Relaxed structures: NiAl5

In NiAl5, every Ni atom was replaced by Cu, Ru or Pt. Each began in the structure of NiAl5, and the atoms and the lattice relaxed within its symmetry.

NiAl5 (P-3m1), relaxed in LDA (VASP):
{"group": "P-3m1", "cell": {"a": 2.792, "c": 12.934}, "sites": [["Al", "1b", 0, 0, 0.5], ["Al", "2d", "1/3", "2/3", 0.1405], ["Al", "2d", "1/3", "2/3", 0.6805], ["Ni", "1a", 0, 0, 0]]}

NiAl5 (P-3m1), relaxed in OFR2 (VASP):
{"group": "P-3m1", "cell": {"a": 2.791, "c": 13.007}, "sites": [["Al", "1b", 0, 0, 0.5], ["Al", "2d", "1/3", "2/3", 0.1423], ["Al", "2d", "1/3", "2/3", 0.6793], ["Ni", "1a", 0, 0, 0]]}

NiAl5 (P-3m1), relaxed in HSE06 (our DFT code):
{"group": "P-3m1", "cell": {"a": 2.84, "c": 12.84}, "sites": [["Al", "1b", 0, 0, 0.5], ["Al", "2d", "1/3", "2/3", 0.1415], ["Al", "2d", "1/3", "2/3", 0.6781], ["Ni", "1a", 0, 0, 0]]}

CuAl5 (P-3m1), relaxed in HSE06 (our DFT code):
{"group": "P-3m1", "cell": {"a": 2.843, "c": 13.243}, "sites": [["Al", "1b", 0, 0, 0.5], ["Al", "2d", "1/3", "2/3", 0.1526], ["Al", "2d", "1/3", "2/3", 0.6742], ["Cu", "1a", 0, 0, 0]]}

RuAl5 (P-3m1), relaxed in HSE06 (our DFT code):
{"group": "P-3m1", "cell": {"a": 2.867, "c": 13.065}, "sites": [["Al", "1b", 0, 0, 0.5], ["Al", "2d", "1/3", "2/3", 0.146], ["Al", "2d", "1/3", "2/3", 0.6752], ["Ru", "1a", 0, 0, 0]]}

PtAl5 (P-3m1), relaxed in HSE06 (our DFT code):
{"group": "P-3m1", "cell": {"a": 2.912, "c": 13.031}, "sites": [["Al", "1b", 0, 0, 0.5], ["Al", "2d", "1/3", "2/3", 0.1522], ["Al", "2d", "1/3", "2/3", 0.6744], ["Pt", "1a", 0, 0, 0]]}

PtAl5 (P-3m1), relaxed in vdW-DF-cx (SIESTA):
{"group": "P-3m1", "cell": {"a": 2.9, "c": 13.203}, "sites": [["Al", "1b", 0, 0, 0.5], ["Al", "2d", "1/3", "2/3", 0.1531], ["Al", "2d", "1/3", "2/3", 0.6742], ["Pt", "1a", 0, 0, 0]]}

PtAl5 (P-3m1), held on the lattice of NiAl5, relaxed in OFR2 (VASP):
{"group": "P-3m1", "cell": {"a": 2.792, "c": 13.007}, "sites": [["Al", "1b", 0, 0, 0.5], ["Al", "2d", "1/3", "2/3", 0.1561], ["Al", "2d", "1/3", "2/3", 0.6724], ["Pt", "1a", 0, 0, 0]]}

PtAl5 (P-3m1), held on the lattice of NiAl5, relaxed in HSE06 (our DFT code):
{"group": "P-3m1", "cell": {"a": 2.84, "c": 12.838}, "sites": [["Al", "1b", 0, 0, 0.5], ["Al", "2d", "1/3", "2/3", 0.1552], ["Al", "2d", "1/3", "2/3", 0.6728], ["Pt", "1a", 0, 0, 0]]}
